Computed properties of GaBAsSb (P3m1)

This crystal was built from GaAlAsSb (P3m1; itself made from AlSb by substitution) by replacing Al by B.

How was it computed?
The geometry is from PBEsol (VASP, 520 eV cutoff) under symmetry constraints. Values from the machine-learned potential PET-OMAD-S follow a separate relaxation.

Computing times, on virtual CPUs of a shared server
Method | k-points | One run
PBEsol (VASP) | 10×10×5 | not given
rSCAN (GPAW) | 10×10×5 | 96 s on 2 CPUs
PET-OMAD-S | n/a | under 1 s on 1 CPU
One run is the wall time to compute the 4-atom cell from scratch, at fixed geometry with those k-points, plus any analysis of its bands, orbitals and charges, which differs between methods.

An atom moved by 0.8 Å as the cell relaxed, so its bonds may not be those that it was built with. The cell's proportions changed by 49% as it relaxed. A machine-learned potential finds that this structure, once disturbed, distorts and gains at least 55 meV per atom. The density of states is a broadened average over interpolated bands, and can be 20% or more from the value at the Fermi level itself.

What does the calculation predict?
Formation energy (eV/atom): PBEsol gives 0.218, PET-OMAD-S gives 0.227
Volume per atom (Å³): PBEsol gives 19.42, PET-OMAD-S gives 19.58
Density of states at E_F (states/eV per atom): PBEsol gives 0.38
Highest phonon at Γ (cm⁻¹): PBEsol gives 711, PET-OMAD-S gives 683

It has no band gap in PBEsol.

What is known of its stability?
At 0 K, PBEsol finds it unstable against strain, though PBEsol in the program Quantum ESPRESSO finds no imaginary vibration at the zone centre. In PBEsol it is unstable against its elements.

Where are the atoms?
The crystal is trigonal (P3m1). Its primitive cell in JSON:
{"lattice_angstrom": [[3.3136, 0.0, 0.0], [-1.6568, 2.8697, 0.0], [0.0, 0.0, 8.1691]], "species": ["B", "Ga", "As", "Sb"], "fractional": [[0.0, 0.0, 0.4853], [0.6667, 0.3333, 0.0824], [0.6667, 0.3333, 0.4082], [0.0, 0.0, 0.7743]]}